Relaxed structures: Li2TaNbO6

Biaxial strain was applied to Li2TaNbO6 in the (0001) plane. Positive strain is tensile. Indices refer to the conventional cell of the ordered crystal (R-3). The atoms and the rest of the lattice relaxed, so that the only stress is the imposed one.

Li2TaNbO6 (R-3), +1.2% biaxial strain in the (0001) plane, relaxed in PBE (VASP):
{"group": "R-3", "cell": {"a": 5.273, "c": 13.736}, "sites": [["Li", "6c", 0, 0, 0.2736], ["Nb", "3a", 0, 0, 0], ["O", "18f", 0.0044, 0.3859, 0.2521], ["Ta", "3b", 0, 0, 0.5]]}

Li2TaNbO6 (R-3), +2.4% biaxial strain in the (0001) plane, relaxed in PBE (VASP):
{"group": "R-3", "cell": {"a": 5.335, "c": 13.627}, "sites": [["Li", "6c", 0, 0, 0.2705], ["Nb", "3a", 0, 0, 0], ["O", "18f", 0.0039, 0.39, 0.252], ["Ta", "3b", 0, 0, 0.5]]}

Li2TaNbO6 (R-3), +3.6% biaxial strain in the (0001) plane, relaxed in PBE (VASP):
{"group": "R-3", "cell": {"a": 5.398, "c": 13.526}, "sites": [["Li", "6c", 0, 0, 0.2685], ["Nb", "3a", 0, 0, 0], ["O", "18f", 0.0037, 0.3948, 0.2518], ["Ta", "3b", 0, 0, 0.5]]}

Li2TaNbO6 (R-3), +3.6% biaxial strain in the (0001) plane, other dimensions held, relaxed in PBE (VASP):
{"group": "R-3", "cell": {"a": 5.398, "c": 13.852}, "sites": [["Li", "6c", 0, 0, 0.2771], ["Nb", "3a", 0, 0, 0], ["O", "18f", 0.0053, 0.4002, 0.2526], ["Ta", "3b", 0, 0, 0.5]]}
